Crystal record: GdLaON (P2/m)

GdLaON was modelled from GdLaO2 (R-3m) by replacing 50% of the O by N in an ordered pattern.

Structure relaxed by PBEsol in our DFT code. Also run on that structure: AM05+U (VASP; U = 6 eV on Gd f). Relaxed separately: the hybrid HSE06 (our DFT code).

Computing times, on virtual CPUs of a shared AMD EPYC server
Method | k-points | One run
PBEsol (our DFT code) | 10×6×6 | 2.1 min on 1 CPU
AM05+U (VASP) | 10×6×6 | not given
r2SCAN (our DFT code) | 10×6×6 | 66 s on 2 CPUs
HSE06 (our DFT code) | 8×5×5 | 72 s on 8 CPUs
One run is the wall time to compute the 8-atom cell from scratch, at fixed geometry with those k-points, plus any analysis of its bands, orbitals and charges, which differs between methods.

PBEsol: Without U the 4f levels lie too near the Fermi level. HSE06: An open 4f shell can settle in one of several states, which need not be the lowest. AM05+U: An open 4f shell can settle in one of several states. HSE06 tends to make a metal's bands too wide and its moments too large, so a GGA is often nearer to measurement. The density of states is a broadened average over interpolated bands, and can be 20% or more from the value at the Fermi level itself. Bulk GdLaON was computed with parallel spins. At its relaxed geometry under PBEsol, the lower of two antiparallel starts ends within 15 meV per magnetic atom, so the true order is left open.

Property | Method and value
Formation energy (eV/atom) | PBEsol gives −2.312, HSE06 gives −2.213
Spin moment per atom (μB) | PBEsol gives 1.73, HSE06 gives 1.74, AM05+U gives 1.75
Volume per atom (Å³) | PBEsol gives 15.79, HSE06 gives 16.17
Bulk modulus (GPa) | PBEsol gives 147
Density of states within 0.4 eV of E_F (states/eV per atom) | PBEsol gives 0.32, HSE06 gives 0.22, AM05+U gives 0.27

It has no band gap in PBEsol, and the states at the Fermi level are mainly La d and Gd d. It has none in HSE06 either.

At 0 K, PBEsol finds no imaginary vibration at the zone centre.

The crystal is monoclinic (P2/m). Its primitive cell in POSCAR format:
GdLaON
1.0
-1.7687 -3.0635 0
-5.2769 3.0466 -0.0108
1.75 -1.0104 -5.8562
N O La Gd
2 2 2 2
Direct
0 0.7557 0.2701
0 0.2443 0.7299
0.5 0.2597 0.274
0.5 0.7403 0.726
0 0 0
0.5 0.5 0
0.5 0 0.5
0 0.5 0.5